Tetragonal LaAu2ZnGe from first principles

LaAu2ZnGe was built from LaAu2GaSn (P4/nmm) by replacing Ga by Zn, then replacing Sn by Ge.

The geometry is from r2SCAN (VASP, 500 eV cutoff) under symmetry constraints. Values from PBEsol (VASP) and the machine-learned potential MACE-MPA-0 follow a separate relaxation.

Computing times, on virtual CPUs of a shared Intel Xeon server
Method | k-points | One run
r2SCAN (VASP) | 6×6×3 | 3.4 min on 6 CPUs
PBEsol (VASP) | 6×6×3 | 3.8 min on 1 CPU
mBEEF (VASP) | 6×6×3 | 8.6 min on 2 CPUs
MACE-MPA-0 | n/a | under 1 s on 1 CPU
One run is the wall time to compute the 10-atom cell from scratch, at fixed geometry with those k-points, plus any analysis of its bands, orbitals and charges, which differs between methods.

In a related crystal, the density of states at E_F still moved on a denser k-mesh. The density of states is a broadened average over interpolated bands, and can be 20% or more from the value at the Fermi level itself.

Formation energy (eV/atom): r2SCAN gives −0.664, PBEsol gives −0.624, MACE-MPA-0 gives −0.614
Volume per atom (Å³): r2SCAN gives 20.78, PBEsol gives 20.23, MACE-MPA-0 gives 21.42
Bulk modulus (GPa): MACE-MPA-0 gives 85
Density of states at E_F (states/eV per atom): r2SCAN gives 0.51, PBEsol gives 0.54

It has no band gap in r2SCAN.

At 0 K, MACE-MPA-0 finds no imaginary vibration in a supercell of 40 atoms.

Tetragonal, P4/nmm (No. 129, origin choice 1), with a = 4.488 Å, c = 10.316 Å
Zn 2b (0, 0, 1/2)
Ge 2c (0, 1/2, 0.1371)
La 2c (1/2, 0, 0.2439)
Au 2a (0, 0, 0), 2c (0, 1/2, 0.3770)